Computed properties of Sr2CuMn3P4 (P-4m2)

This crystal was derived from Sr2CuNi3P4 (P-4m2) by replacing Ni by Mn.

We optimised the atoms and lattice with plane-wave r2SCAN in VASP, keeping the symmetry. We then ran the hybrid HSE06 (VASP) on the result. For comparison we relaxed it with PBEsol (Quantum ESPRESSO) and the machine-learned potential PET-OMat-S.

Computing times, on virtual CPUs of a shared Intel Xeon server
Method | k-points | One run
r2SCAN (VASP) | 8×8×3 | not given
PBEsol (Quantum ESPRESSO) | 8×8×3 | 5.5 min on 8 CPUs
HSE06 (VASP) | 8×8×4 | not given
PET-OMat-S | n/a | under 1 s on 1 CPU
PBEsol+DMFT (w2dynamics) | 8×8×4 | not given
One run is the wall time to compute the 10-atom cell from scratch, at fixed geometry with those k-points, plus any analysis of its bands, orbitals and charges, which differs between methods. HSE06 (VASP) takes its exact exchange from every second k-point along each axis. DMFT's k-points and times are for primitive cells, which can have fewer atoms, and one run covers its bands and all the iterations of its loop.

A machine-learned potential finds that this structure, once disturbed, distorts and gains at least 12 meV per atom. r2SCAN tends to overstate a metal's moments. The formation energy's elemental references include antiferromagnetic fcc Mn and orthorhombic P. HSE06 tends to make a metal's bands too wide and its moments too large, so a GGA is often nearer to measurement. The density of states is a broadened average over interpolated bands, and can be 20% or more from the value at the Fermi level itself. The spins were started parallel, and another order may lie lower.

Property | r2SCAN | HSE06 | PBEsol | PET-OMat-S
Formation energy (eV/atom) | −0.714 | n/a | −0.559 | −0.560
Spin moment per atom (μB) | 1.31 | 1.37 | 0.82 | n/a
Volume per atom (Å³) | 18.97 | n/a | 16.28 | 17.80
Density of states at E_F (states/eV per atom) | 0.53 | 0.14 | 0.92 | n/a

It has no band gap in r2SCAN, and the states at the Fermi level are mainly Mn d. It has none in HSE06 either. Dynamical mean-field theory (PBEsol+DMFT in w2dynamics; U = 6 eV and J = 0.76 eV on Mn d; a static U of 2 eV on P p) describes the paramagnet at 600 K. Such results depend on U and J, and some true Mott insulators stay metals. The paramagnet is a bad metal, in which d electrons of Mn scatter too strongly to form quasiparticles, so it has no mass enhancement. It has unscreened d moments of up to 3.9 μB.

At 0 K, PET-OMat-S finds it unstable, with imaginary vibration at the zone centre (down to 82i cm⁻¹).

Tetragonal, P-4m2 (No. 115), with a = 4.438 Å, c = 9.633 Å
P 1c (1/2, 1/2, 1/2), 1d (0, 0, 1/2), 2g (1/2, 0, 0.132)
Mn 1a (0, 0, 0), 2g (1/2, 0, 0.398)
Cu 1b (1/2, 1/2, 0)
Sr 2g (0, 1/2, 0.256)